Mo2PtAg (Pmm2)

The starting structure is that of MoPt (Pmma), with 1/2 of the Pt replaced by Ag in one ordered arrangement.

Method
The geometry is from PBE (VASP, 450 eV cutoff) under symmetry constraints. Values from the machine-learned potential PET-OMAD-S follow a separate relaxation.

Computing times, on virtual CPUs of a shared server
Method | k-points | One run
PBE (VASP) | 13×8×7 | 96 s on 1 CPU
PET-OMAD-S | n/a | under 1 s on 1 CPU
One run is the wall time to compute the 4-atom cell from scratch, at fixed geometry with those k-points, plus any analysis of its bands, orbitals and charges, which differs between methods.

The density of states is a broadened average over interpolated bands, and can be 20% or more from the value at the Fermi level itself. The Fermi velocity is from interpolated bands, which at times puts it 10 to 20% too low. The k-mesh alone can make changes of about 3% in the density of states, so its trend here is hardly resolved.

Structure
The crystal is orthorhombic (Pmm2). Its primitive cell in extended XYZ format, in Å:
4
Lattice="0 0 -2.7452 0 4.5591 0 5.0548 0 0" pbc="T T T"
Mo 4.305 0 0
Mo 0.779 2.28 0
Ag 3.301 2.28 -1.373
Pt 1.725 0 -1.373

Stability
At 0 K, PET-OMAD-S finds no imaginary vibration in a supercell of 64 atoms. In PBE it is unstable against its elements.

Properties
Property | Method and value
Formation energy (eV/atom) | PBE gives 0.116, PET-OMAD-S gives 0.111
Volume per atom (Å³) | PBE gives 15.82, PET-OMAD-S gives 15.23
Bulk modulus (GPa) | PET-OMAD-S gives 242
Density of states at E_F (states/eV per atom) | PBE gives 0.63
Mean Fermi velocity (10⁵ m/s) | PBE gives 3.6

It has no band gap in PBE, and the states at the Fermi level are mainly Mo d. The force field EAM disagrees on the bulk modulus, giving 139 GPa.